Relaxed structures: HfZrS2Se2

Sheets with different numbers of (100) layers were taken from layered HfZrS2Se2, stacked as in the bulk. Indices refer to the conventional cell of the ordered crystal (C2/m). Each sheet stands free in vacuum, and its atoms and in-plane lattice relaxed.

HfZrS2Se2 (C2/m), relaxed in r2SCAN+D3(BJ):
{"group": "C2/m", "cell": {"a": 25.096, "b": 3.714, "c": 6.418, "beta": 104.7}, "sites": [["Hf", "4i", 0.1255, 0, 0.1275], ["S", "4i", 0.0663, 0, 0.7428], ["S", "4i", 0.1831, 0.5, 0.0275], ["Se", "4i", 0.0597, 0.5, 0.2329], ["Se", "4i", 0.1899, 0, 0.5277], ["Zr", "4i", 0.124, 0.5, 0.6354]]}

HfZrS2Se2 (C2/m), relaxed in rVV10:
{"group": "C2/m", "cell": {"a": 25.076, "b": 3.752, "c": 6.48, "beta": 104.85}, "sites": [["Hf", "4i", 0.1258, 0, 0.1275], ["S", "4i", 0.0655, 0, 0.7423], ["S", "4i", 0.184, 0.5, 0.0286], ["Se", "4i", 0.0583, 0.5, 0.2324], ["Se", "4i", 0.1912, 0, 0.5303], ["Zr", "4i", 0.1237, 0.5, 0.6349]]}

HfZrS2Se2 (C2/m), relaxed in r2SCAN+rVV10:
{"group": "C2/m", "cell": {"a": 25.132, "b": 3.716, "c": 6.421, "beta": 104.69}, "sites": [["Hf", "4i", 0.1254, 0, 0.1271], ["S", "4i", 0.0663, 0, 0.7428], ["S", "4i", 0.183, 0.5, 0.0274], ["Se", "4i", 0.0597, 0.5, 0.2327], ["Se", "4i", 0.1899, 0, 0.5276], ["Zr", "4i", 0.124, 0.5, 0.635]]}

A sheet of HfZrS2Se2 (C2/m), 1 layer, relaxed in r2SCAN+D3(BJ):
6
Lattice="6.4297 0 0 0 3.7216 0 0 0 16.2214" pbc="T T F"
Se 5.307 1.861 6.522
S 2.078 0 6.701
Hf 6.407 0 8.121
Zr 3.137 1.861 8.098
S 0.983 1.861 9.514
Se 4.251 0 9.703

A sheet of HfZrS2Se2 (C2/m), 1 layer, relaxed in rVV10:
6
Lattice="6.4838 0 0 0 3.755 0 0 0 16.2214" pbc="T T F"
Se 5.349 1.878 6.492
S 2.097 0 6.685
Hf 6.463 0 8.129
Zr 3.166 1.878 8.091
S 0.992 1.878 9.531
Se 4.283 0 9.732

A sheet of HfZrS2Se2 (C2/m), 1 layer, relaxed in r2SCAN+rVV10:
6
Lattice="6.4257 0 0 0 3.7193 0 0 0 16.2214" pbc="T T F"
Se 5.304 1.86 6.523
S 2.077 0 6.7
Hf 6.402 0 8.121
Zr 3.135 1.86 8.098
S 0.982 1.86 9.515
Se 4.249 0 9.703

A sheet of HfZrS2Se2 (C2/m), 2 layers, relaxed in r2SCAN+D3(BJ):
12
Lattice="6.4244 0 0 0 3.7175 0 0 0 22.2922" pbc="T T F"
Se 5.313 1.859 6.512
S 2.077 0 6.682
Hf 6.409 0 8.113
Zr 3.139 1.859 8.079
S 0.992 1.859 9.511
Se 4.248 0 9.679
Se 5.362 1.859 12.613
S 2.193 0 12.782
Zr 0.046 0 14.213
Hf 3.201 1.859 14.179
S 1.109 1.859 15.61
Se 4.297 0 15.78

A sheet of HfZrS2Se2 (C2/m), 2 layers, relaxed in rVV10:
12
Lattice="6.4822 0 0 0 3.7532 0 0 0 22.2922" pbc="T T F"
Se 5.359 1.877 6.486
S 2.096 0 6.669
Hf 6.47 0 8.125
Zr 3.171 1.877 8.073
S 1.004 1.877 9.535
Se 4.28 0 9.711
Se 5.416 1.877 12.581
S 2.21 0 12.758
Zr 0.043 0 14.22
Hf 3.226 1.877 14.167
S 1.118 1.877 15.623
Se 4.337 0 15.806

A sheet of HfZrS2Se2 (C2/m), 2 layers, relaxed in r2SCAN+rVV10:
12
Lattice="6.4239 0 0 0 3.7172 0 0 0 22.2922" pbc="T T F"
Se 5.312 1.859 6.508
S 2.075 0 6.676
Hf 6.407 0 8.11
Zr 3.137 1.859 8.073
S 0.992 1.859 9.508
Se 4.246 0 9.676
Se 5.363 1.859 12.616
S 2.193 0 12.784
Zr 0.048 0 14.219
Hf 3.202 1.859 14.182
S 1.11 1.859 15.616
Se 4.297 0 15.784

A sheet of HfZrS2Se2 (C2/m), 3 layers, relaxed in r2SCAN+D3(BJ):
18
Lattice="6.4217 0 0 0 3.7164 0 0 0 28.3406" pbc="T T F"
Se 5.306 1.858 6.505
S 2.071 0 6.675
Hf 6.401 0 8.107
Zr 3.132 1.858 8.073
S 0.987 1.858 9.505
Se 4.241 0 9.673
Se 5.364 1.858 12.6
S 2.196 0 12.768
Zr 0.053 0 14.199
Hf 3.204 1.858 14.166
S 1.111 1.858 15.599
Se 4.301 0 15.761
Se 2.061 0 18.666
S 5.261 1.858 18.836
Zr 6.316 0 20.237
Hf 3.161 1.858 20.261
S 4.166 0 21.655
Se 1.008 1.858 21.843

A sheet of HfZrS2Se2 (C2/m), 3 layers, relaxed in rVV10:
18
Lattice="6.4809 0 0 0 3.7527 0 0 0 28.3406" pbc="T T F"
Se 5.352 1.876 6.485
S 2.089 0 6.667
Hf 6.463 0 8.124
Zr 3.164 1.876 8.071
S 0.998 1.876 9.534
Se 4.273 0 9.711
Se 5.421 1.876 12.57
S 2.217 0 12.747
Zr 0.053 0 14.207
Hf 3.232 1.876 14.158
S 1.122 1.876 15.618
Se 4.345 0 15.793
Se 2.076 0 18.625
S 5.31 1.876 18.809
Zr 6.376 0 20.222
Hf 3.192 1.876 20.259
S 4.204 0 21.663
Se 1.012 1.876 21.864

A sheet of HfZrS2Se2 (C2/m), 3 layers, relaxed in r2SCAN+rVV10:
18
Lattice="6.4225 0 0 0 3.7169 0 0 0 28.3406" pbc="T T F"
Se 5.308 1.858 6.498
S 2.071 0 6.666
Hf 6.402 0 8.1
Zr 3.133 1.858 8.063
S 0.988 1.858 9.499
Se 4.242 0 9.666
Se 5.364 1.858 12.598
S 2.196 0 12.766
Zr 0.052 0 14.199
Hf 3.203 1.858 14.166
S 1.111 1.858 15.601
Se 4.3 0 15.763
Se 2.062 0 18.672
S 5.262 1.858 18.841
Zr 6.317 0 20.246
Hf 3.162 1.858 20.268
S 4.167 0 21.664
Se 1.01 1.858 21.851

A sheet of HfZrS2Se2 (C2/m), 5 layers, relaxed in r2SCAN+D3(BJ):
30
Lattice="6.4196 0 0 0 3.7153 0 0 0 40.4599" pbc="T T F"
Se 5.303 1.858 6.499
S 2.069 0 6.669
Hf 6.398 0 8.101
Zr 3.131 1.858 8.067
S 0.986 1.858 9.499
Se 4.238 0 9.668
Se 5.363 1.858 12.59
S 2.196 0 12.758
Zr 0.053 0 14.189
Hf 3.203 1.858 14.156
S 1.112 1.858 15.59
Se 4.3 0 15.751
Se 2.068 0 18.65
S 5.256 1.858 18.812
Zr 6.315 0 20.212
Hf 3.165 1.858 20.246
S 4.172 0 21.644
Se 1.005 1.858 21.811
Se 2.127 0 24.729
S 5.379 1.858 24.896
Hf 6.386 0 26.295
Zr 3.236 1.858 26.328
S 4.295 0 27.728
Se 1.064 1.858 27.89
Se 5.242 1.858 30.791
S 2.02 0 30.961
Hf 6.341 0 32.387
Zr 3.076 1.858 32.363
S 0.926 1.858 33.781
Se 4.188 0 33.969

A sheet of HfZrS2Se2 (C2/m), 5 layers, relaxed in rVV10:
30
Lattice="6.4806 0 0 0 3.7524 0 0 0 40.4599" pbc="T T F"
Se 5.35 1.876 6.483
S 2.087 0 6.666
Hf 6.46 0 8.123
Zr 3.161 1.876 8.071
S 0.995 1.876 9.533
Se 4.271 0 9.71
Se 5.425 1.876 12.568
S 2.22 0 12.745
Zr 0.056 0 14.206
Hf 3.235 1.876 14.156
S 1.126 1.876 15.617
Se 4.349 0 15.791
Se 2.078 0 18.619
S 5.3 1.876 18.793
Zr 6.37 0 20.204
Hf 3.191 1.876 20.254
S 4.207 0 21.665
Se 1.002 1.876 21.841
Se 2.157 0 24.691
S 5.434 1.876 24.868
Hf 6.449 0 26.279
Zr 3.27 1.876 26.328
S 4.339 0 27.739
Se 1.081 1.876 27.914
Se 5.287 1.876 30.745
S 2.04 0 30.929
Zr 3.106 1.876 32.342
Hf 6.402 0 32.379
S 0.934 1.876 33.783
Se 4.223 0 33.984

A sheet of HfZrS2Se2 (C2/m), 5 layers, relaxed in r2SCAN+rVV10:
30
Lattice="6.4223 0 0 0 3.7165 0 0 0 40.4599" pbc="T T F"
Se 5.307 1.858 6.49
S 2.07 0 6.658
Hf 6.401 0 8.092
Zr 3.133 1.858 8.055
S 0.988 1.858 9.491
Se 4.241 0 9.658
Se 5.363 1.858 12.586
S 2.195 0 12.753
Zr 0.051 0 14.187
Hf 3.203 1.858 14.153
S 1.111 1.858 15.59
Se 4.3 0 15.75
Se 2.071 0 18.649
S 5.259 1.858 18.809
Zr 6.319 0 20.211
Hf 3.168 1.858 20.246
S 4.175 0 21.646
Se 1.007 1.858 21.813
Se 2.125 0 24.73
S 5.379 1.858 24.897
Hf 6.387 0 26.297
Zr 3.236 1.858 26.331
S 4.295 0 27.733
Se 1.062 1.858 27.894
Se 5.245 1.858 30.8
S 2.022 0 30.969
Hf 6.345 0 32.395
Zr 3.078 1.858 32.373
S 0.927 1.858 33.791
Se 4.193 0 33.978
